Relaxed structures: GaAlAsSb

Films of GaAlAsSb with (010) faces were cut to different thicknesses. Each has the bulk's composition, and bare surfaces. Indices refer to the conventional cell of the ordered crystal (Cm). The in-plane lattice was held at the bulk's, and all atoms relaxed.

GaAlAsSb (Cm), relaxed in PBE (VASP):
{"group": "Cm", "cell": {"a": 15.663, "b": 4.217, "c": 7.305, "beta": 117.61}, "sites": [["Al", "2a", 0.2511, 0.5, 0.4292], ["Al", "2a", 0.492, 0, 0.8084], ["As", "2a", 0.1913, 0, 0.5265], ["As", "2a", 0.4337, 0.5, 0.5984], ["Ga", "2a", 0.0075, 0, 0.3541], ["Ga", "2a", 0.2498, 0, 0.9077], ["Sb", "2a", 0.1835, 0.5, 0.0165], ["Sb", "2a", 0.4409, 0, 0.1089]]}

The (010) surface of GaAlAsSb (Cm), 4.2 Å film, relaxed in PBE (VASP):
16
Lattice="13.8789 0.0001 0 -0.0239 7.3053 0 0 0 15.1086" pbc="T T F"
Sb 2.548 1.138 6.008
Sb 12.762 6.158 5.951
As 9.347 1.102 6.512
As 5.981 6.204 6.58
Al 0.084 0.986 7.002
Al 3.621 6.341 7.221
Ga 10.492 6.4 7.292
Ga 7.112 0.892 7.504
Ga 0.161 4.545 7.604
Ga 3.565 2.748 7.816
Al 10.573 2.688 7.888
Al 7.012 4.639 8.106
As 12.933 2.551 8.528
As 2.395 4.754 8.596
Sb 9.475 4.791 9.101
Sb 5.834 2.506 9.157

The (010) surface of GaAlAsSb (Cm), 6.3 Å film, relaxed in PBE (VASP):
24
Lattice="13.8789 0.0001 0 -0.0239 7.3053 0 0 0 17.2171" pbc="T T F"
Sb 2.55 1.507 6.173
Sb 13.014 5.841 6.157
As 9.527 1.228 6.367
As 5.966 6.029 6.371
Ga 7.173 0.796 6.932
Ga 10.542 6.392 6.896
Al 0.097 0.888 6.967
Al 3.639 6.527 6.997
Al 10.278 2.118 8.609
As 12.865 2.403 8.609
Ga 3.268 2.454 8.609
Sb 5.973 2.533 8.609
Sb 9.354 4.721 8.609
As 2.528 4.943 8.609
Ga 13.779 4.917 8.609
Al 6.66 5.16 8.609
Al 3.639 6.527 10.22
Ga 7.173 0.796 10.285
Al 0.097 0.888 10.251
Ga 10.542 6.392 10.322
As 5.966 6.029 10.846
As 9.527 1.228 10.85
Sb 2.55 1.507 11.044
Sb 13.014 5.841 11.06

The (010) surface of GaAlAsSb (Cm), 8.4 Å film, relaxed in PBE (VASP):
32
Lattice="13.8789 0.0001 0 -0.0239 7.3053 0 0 0 19.3257" pbc="T T F"
Sb 2.573 1.374 6.119
Sb 13.006 5.93 6.058
As 9.525 1.258 6.411
As 5.985 6.035 6.477
Al 0.137 0.882 7.037
Ga 10.591 6.457 6.966
Ga 7.221 0.768 7.079
Al 3.668 6.494 7.144
Ga 3.356 2.456 8.441
Ga 13.826 4.854 8.403
Al 10.311 2.255 8.564
As 12.876 2.457 8.567
As 2.53 4.845 8.613
Al 6.735 5.07 8.624
Sb 6.018 2.483 8.69
Sb 9.416 4.827 8.672
Sb 12.945 6.135 10.635
Sb 2.488 1.174 10.654
As 9.481 1.192 10.713
Al 13.686 1.417 10.702
Al 3.36 5.908 10.762
As 5.925 6.109 10.759
Ga 6.899 1.201 10.922
Ga 10.283 6.109 10.885
Al 10.62 2.841 12.182
Ga 0.27 4.42 12.246
Al 7.064 4.535 12.289
Ga 3.664 2.804 12.36
As 12.936 2.382 12.848
As 2.573 4.911 12.915
Sb 9.5 5.027 13.207
Sb 6.078 2.277 13.268

The (010) surface of GaAlAsSb (Cm), 10.5 Å film, relaxed in PBE (VASP):
40
Lattice="13.8789 0.0001 0 -0.0239 7.3053 0 0 0 21.4343" pbc="T T F"
Sb 13.059 5.903 6.121
Sb 2.562 1.422 6.156
As 9.57 1.237 6.424
As 5.983 6.042 6.455
Ga 10.619 6.424 6.941
Ga 7.243 0.765 7.015
Al 0.153 0.872 7.091
Al 3.679 6.535 7.138
Ga 3.361 2.483 8.481
Ga 13.858 4.842 8.477
Al 10.34 2.22 8.595
As 12.891 2.445 8.625
Sb 6.027 2.512 8.572
Sb 9.411 4.767 8.581
As 2.554 4.881 8.622
Al 6.745 5.084 8.602
As 9.502 1.149 10.717
Ga 6.938 1.167 10.717
Sb 2.508 1.279 10.717
Al 13.707 1.343 10.717
Al 3.384 6.018 10.717
As 5.934 6.132 10.717
Ga 10.312 6.096 10.717
Sb 12.976 6.054 10.717
Al 10.34 2.22 12.84
As 12.891 2.445 12.81
As 2.554 4.881 12.812
Al 6.745 5.084 12.832
Sb 6.027 2.512 12.862
Sb 9.411 4.767 12.853
Ga 3.361 2.483 12.953
Ga 13.858 4.842 12.957
Al 0.153 0.872 14.344
Al 3.679 6.535 14.297
Ga 7.243 0.765 14.42
Ga 10.619 6.424 14.493
As 9.57 1.237 15.01
As 5.983 6.042 14.979
Sb 2.562 1.422 15.278
Sb 13.059 5.903 15.314
